Crystal record: MgVAs2 (P63/mmc)

The starting structure is that of MgMoN2 (P6_3/mmc), with Mo replaced by V and N replaced by As.

Structure relaxed by PBE in the program VASP. Also run on that structure: r2SCAN (VASP). Relaxed separately: the machine-learned potential PET-OMat-S.

Computing times, on virtual CPUs of a shared server
Method | k-points | One run
PBE (VASP) | 12×12×3 | 2.1 min on 4 CPUs
r2SCAN (VASP) | 12×12×3 | 12 min on 2 CPUs
PET-OMat-S | n/a | under 1 s on 1 CPU
One run is the wall time to compute the 8-atom cell from scratch, at fixed geometry with those k-points, plus any analysis of its bands, orbitals and charges, which differs between methods.

The density of states is a broadened average over interpolated bands, and can be 20% or more from the value at the Fermi level itself. Bulk MgVAs2 was computed with parallel spins. At its relaxed geometry under PBE, one antiparallel start ends about 55 meV per magnetic atom higher, and no other order was tried.

Property | PBE | PET-OMat-S | r2SCAN
Formation energy (eV/atom) | −0.353 | −0.334 | n/a
Spin moment per atom (μB) | 0.20 | n/a | 0.25
Volume per atom (Å³) | 18.24 | 18.01 | n/a
Bulk modulus (GPa) | n/a | 75 | n/a
Density of states within 0.4 eV of E_F (states/eV per atom) | 0.40 | n/a | 0.24

It has no band gap in PBE, and the states at the Fermi level are mainly V d.

At 0 K, PET-OMat-S finds no imaginary vibration in a supercell of 32 atoms.

The crystal is hexagonal, P63/mmc (No. 194), with a = 3.531 Å, c = 13.513 Å. Its sites are Mg 2a (0, 0, 0); V 2d (2/3, 1/3, 1/4); As 4f (1/3, 2/3, 0.1375).